Computed properties of AlBCS (P3m1)

The starting structure is that of BN (P-3m1), with N replaced by equal parts of C and S and half of the B replaced by Al in one ordered arrangement.

Method
We optimised the atoms and lattice with plane-wave rVV10 in our DFT code, keeping the symmetry. For comparison we relaxed it with LDA (GPAW).

Computing times, on virtual CPUs of a shared Intel Xeon (Granite Rapids) server
Method | k-points | One run
rVV10 (our DFT code) | 15×15×6 | 34 s on 1 CPU
LDA (GPAW) | 15×15×6 | not given
r2SCAN+rVV10 (our DFT code) | 15×15×6 | 1.7 min on 1 CPU
One run is the wall time to compute the 4-atom cell from scratch, at fixed geometry with those k-points, plus any analysis of its bands, orbitals and charges, which differs between methods.

A machine-learned potential finds that this structure, once disturbed, distorts and gains at least 84 meV per atom. The density of states is a broadened average over interpolated bands, and can be 20% or more from the value at the Fermi level itself. The formation energy's elemental references include diamond-cubic C and the S8 molecule. The Fermi velocity is from interpolated bands, which at times puts it 10 to 20% too low. The geometry comes from the rVV10 functional, which tends to make lattice constants too large, by up to about 3%.

Structure
The crystal is trigonal (P3m1). Its primitive cell in extended XYZ format, in Å:
4
Lattice="2.8971 0 0 -1.4486 2.509 0 0 0 6.7466" pbc="T T T"
B 0 1.673 0.456
C 0 0 0.428
Al 1.449 0.836 5.416
S 0 0 3.819

Properties
Property | Method and value
Formation energy (eV/atom) | rVV10 gives 0.101
Volume per atom (Å³) | rVV10 gives 12.26, LDA gives 11.50
Density of states at E_F (states/eV per atom) | rVV10 gives 0.29, LDA gives 0.25
Highest phonon at Γ (cm⁻¹) | rVV10 gives 855
Mean Fermi velocity (10⁵ m/s) | rVV10 gives 6.6, LDA gives 7.7

It has no band gap in rVV10.

Stability
At 0 K, rVV10 finds it unstable, with imaginary vibration at the zone centre (down to 65i cm⁻¹). In rVV10 it is unstable against its elements.